Computed properties of NbMo2RuN4 (P3m1)

The starting structure is that of MoN (P6_3/mmc), with 1/4 of the Mo replaced by Nb and 1/4 of the Mo replaced by Ru in one ordered arrangement.

The geometry is from PBEsol (our DFT code, 420 eV cutoff) under symmetry constraints. Values from the machine-learned potential PET-MAD-S 1.6 follow a separate relaxation.

Computing times, on virtual CPUs of a shared AMD EPYC server
Method | k-points | One run
PBEsol (our DFT code) | 16×16×4 | 47 s on 1 CPU
r2SCAN (our DFT code) | 16×16×4 | 77 s on 1 CPU
HSE06 (our DFT code) | 13×13×3 | 43 s on 6 CPUs
HSE12s (our DFT code) | 13×13×3 | 66 s on 6 CPUs
PET-MAD-S 1.6 | n/a | under 1 s on 1 CPU
One run is the wall time to compute the 8-atom cell from scratch, at fixed geometry with those k-points, plus any analysis of its bands, orbitals and charges, which differs between methods.

The resistivity is only the part that phonons cause in a perfect, ordered crystal, by the Boltzmann equation with harmonic phonons and no thermal expansion. In tests, half of 74 compounds measured 1.1 to 2 times r2SCAN's value, or 1.2 to 2.1 times PBEsol's, in part from their defects. A quarter measured more, carbides often several times as much, and a few about a third less than was computed. With a mean free path under about 3 nm a real metal's resistivity begins to saturate. That is left out, and may be why PBEsol puts titanium's and vanadium's about 25% high. The mean over directions is the inverse of the mean conductivity, and is near a polycrystal's value.

Trigonal, P3m1 (No. 156), with a = 2.873 Å, c = 11.202 Å
N 1b (1/3, 2/3, 0.3744), 1c (2/3, 1/3, 0.6314), 1c (2/3, 1/3, 0.8661), 1b (1/3, 2/3, 0.1174)
Nb 1a (0, 0, 0.2484)
Mo 1a (0, 0, 0.7522), 1a (0, 0, 0.5020)
Ru 1a (0, 0, 0.0079)

At 0 K, PBEsol finds no imaginary vibration in a supercell of 400 atoms, though r2SCAN in our DFT code finds an imaginary vibration in a supercell of 400 atoms, which may only come from too few k-points.

Property | Method and value
Formation energy (eV/atom) | PBEsol gives −0.493, PET-MAD-S 1.6 gives −0.470
Volume per atom (Å³) | PBEsol gives 10.01, PET-MAD-S 1.6 gives 10.15
Resistivity from phonons at 300 K (mean over directions), in μΩ cm | PBEsol gives 55.9
Bulk modulus (GPa) | PBEsol gives 309, PET-MAD-S 1.6 gives 275

It has no band gap in PBEsol, and the states at the Fermi level are mainly Ru d and Mo d. It has none in HSE06 or HSE12s either. In VASP, PBEsol gives a formation energy of −0.533 eV/atom.